Crystal record: PdCo2Si4 (R-3m)

This crystal was built from PdNi2Si4 (R-3m) by replacing Ni by Co.

Method
VASP relaxed the cell in r2SCAN, with PBE PAW potentials (Si, Co, Pd), a 450 eV cutoff, Gaussian smearing of 0.1 eV. That geometry also served for RPA@r2SCAN (VASP). A copy was also relaxed with PBEsol (VASP) and the machine-learned potential MACE-MPA-0.

Computing times, on virtual CPUs of a shared AMD EPYC server
Method | k-points | One run
r2SCAN (VASP) | 11×11×11 | not given
r2SCAN (GPAW) | 11×11×11 | 40 min on 8 CPUs
PBEsol (VASP) | 11×11×11 | not given
mBEEF (VASP) | 11×11×11 | not given
RPA@r2SCAN (VASP) | n/a | not given
MACE-MPA-0 | n/a | under 1 s on 1 CPU
One run is the wall time to compute the 7-atom cell from scratch, at fixed geometry with those k-points, plus any analysis of its bands, orbitals and charges, which differs between methods. The RPA's time for a cell covers about twenty starts of its program, on the primitive cell and several k-meshes, which count as one run.

A machine-learned potential finds that this structure, once disturbed, distorts and gains at least 23 meV per atom. The properties listed below are for a state with no moment on Co. The RPA's numerical error is about 5 meV per atom in a crystal with a clear gap and 15 in one without, or at times three times that, so it doesn't resolve smaller differences. Its formation energies count from magnetic elements whose own energies can be 0.1 to 0.2 eV per atom off. The density of states is a broadened average over interpolated bands, and can be 20% or more from the value at the Fermi level itself.

Properties
Property | r2SCAN | PBEsol | RPA@r2SCAN | MACE-MPA-0
Formation energy (eV/atom) | −0.360 | −0.523 | −0.275 | −0.457
Volume per atom (Å³) | 13.34 | 13.22 | n/a | 13.70
Bulk modulus (GPa) | n/a | n/a | n/a | 150
Density of states at E_F (states/eV per atom) | 0.45 | 0.45 | n/a | n/a

It has no band gap in r2SCAN.

Stability
At 0 K, MACE-MPA-0 finds it unstable, with imaginary vibration in a supercell of 28 atoms (down to 54i cm⁻¹).

Structure
The crystal is trigonal (R-3m). Its primitive cell in extended XYZ format, in Å:
7
Lattice="1.8001 3.1178 0 -1.8001 3.1178 0 0 -2.0786 8.3166" pbc="T T T"
Si 0 0 4.858
Si 0 4.157 3.459
Si 0 2.079 1.533
Si 0 2.079 6.784
Co 0 0 2.553
Co 0 4.157 5.763
Pd 0 0 0